Computed properties of MgMn6Ga3As3 (P-6m2)

The starting structure is that of MgMn6Sn6 (P6/mmm), with Sn replaced by equal parts of Ga and As in one ordered arrangement.

The geometry is from PBE (GPAW, 550 eV cutoff) under symmetry constraints. Values from the machine-learned potential PET-OMat-S follow a separate relaxation.

Computing times, on virtual CPUs of a shared server
Method | k-points | One run
PBE (GPAW) | 7×7×4 | 2 min on 8 CPUs
PET-OMat-S | n/a | under 1 s on 1 CPU
One run is the wall time to compute the 13-atom cell from scratch, at fixed geometry with those k-points, plus any analysis of its bands, orbitals and charges, which differs between methods.

The density of states is a broadened average over interpolated bands, and can be 20% or more from the value at the Fermi level itself. The formation energy's elemental references include antiferromagnetic fcc Mn. Bulk MgMn6Ga3As3 was computed with parallel spins. At its relaxed geometry under PBE, one antiparallel start ends about 85 meV per magnetic atom higher, and no other order was tried. The k-mesh alone can make changes of about 3% in the density of states, so its trend here is hardly resolved.

Property | PBE | PET-OMat-S
Formation energy (eV/atom) | −0.176 | −0.191
Spin moment per atom (μB) | 0.97 | n/a
Volume per atom (Å³) | 14.56 | 14.34
Bulk modulus (GPa) | n/a | 120
Density of states within 0.4 eV of E_F (states/eV per atom) | 0.59 | n/a

It has no band gap in PBE, and the states at the Fermi level are mainly Mn d.

At 0 K, PET-OMat-S finds no imaginary vibration in a supercell of 52 atoms.

{"space_group": "P-6m2 (No. 187)", "abc_angstrom": [5.131, 5.131, 8.298], "angles": [90, 90, 120], "sites": [["Mg", "1a", 0, 0, 0], ["Mn", "6n", 0.5003, 0.0007, 0.2475], ["Ga", "1c", 0.3333, 0.6667, 0], ["Ga", "1f", 0.6667, 0.3333, 0.5], ["Ga", "1d", 0.3333, 0.6667, 0.5], ["As", "2g", 0, 0, 0.3238], ["As", "1e", 0.6667, 0.3333, 0]]}